PN2F5 (Immm)

PN2F5 was derived from SbN2F5 (C2/m) by replacing Sb by P.

How was it computed?
We optimised the atoms and lattice with plane-wave r2SCAN+D3(BJ) in our DFT code, keeping the symmetry. For comparison we relaxed it with the hybrid HSE06+D3(BJ) (our DFT code).

Computing times, on virtual CPUs of a shared AMD EPYC server
Method | k-points | One run
r2SCAN+D3(BJ) (our DFT code) | 7×7×7 | 32 s on 1 CPU
r2SCAN (VASP) | 7×7×7 | not given
TASK (VASP) | 7×7×7 | not given
DSH+SOC (our DFT code) | 4×4×4 | 4 min on 2 CPUs
HSE06+D3(BJ) (our DFT code) | 4×4×4 | 39 s on 1 CPU
One run is the wall time to compute the 8-atom cell from scratch, at fixed geometry with those k-points, plus any analysis of its bands, orbitals and charges, which differs between methods. One run of DSH+SOC (our DFT code) leaves out the run for its permittivity. Semilocal runs correct the energies, forces and stresses of HSE06+D3(BJ) (our DFT code) for a coarse k-mesh, and a single run's time leaves them out.

A machine-learned potential finds that this structure, once disturbed, distorts and gains at least 88 meV per atom. The formation energy's elemental references include orthorhombic P. HSE06+D3(BJ) (our DFT code): In tests on layered crystals, this functional made a layer's own lattice about 1% too small, and put the layers about 3% too close. The HSE06+D3(BJ) k-mesh is coarse, which can put its gap about 0.05 eV off.

Where are the atoms?
data_PN2F5
_symmetry_space_group_name_H-M 'Immm'
_symmetry_Int_Tables_number 71
_cell_length_a 3.58
_cell_length_b 7.917
_cell_length_c 8.292
_cell_angle_alpha 90
_cell_angle_beta 90
_cell_angle_gamma 90
loop_
_atom_site_label
_atom_site_fract_x
_atom_site_fract_y
_atom_site_fract_z
N1 0 0.069 0.5
F1 0.5 0 0
F2 0 0.1393 0.1333
P1 0 0 0

What does the calculation predict?
Property | Method and value
Band gap (eV) | r2SCAN+D3(BJ) gives 7.72, HSE06+D3(BJ) gives 9.43
Formation energy (eV/atom) | r2SCAN+D3(BJ) gives −2.002, HSE06+D3(BJ) gives −1.951
Volume per atom (Å³) | r2SCAN+D3(BJ) gives 14.69, HSE06+D3(BJ) gives 15.51
Harmonic-mean electron mass (m_e) | r2SCAN+D3(BJ) gives 1.349, HSE06+D3(BJ) gives 1.259

In r2SCAN+D3(BJ) the gap is direct; the valence edge is mainly F p; the conduction edge is mainly P s and F p. The hybrid DSH+SOC in our DFT code disagrees on the band gap, giving 14.30 eV. TASK in the program VASP disagrees on the harmonic-mean electron mass, giving 1.790 m_e.

What is known of its stability?
At 0 K, r2SCAN+D3(BJ) finds it unstable, with imaginary vibration at the zone centre (down to 395i cm⁻¹).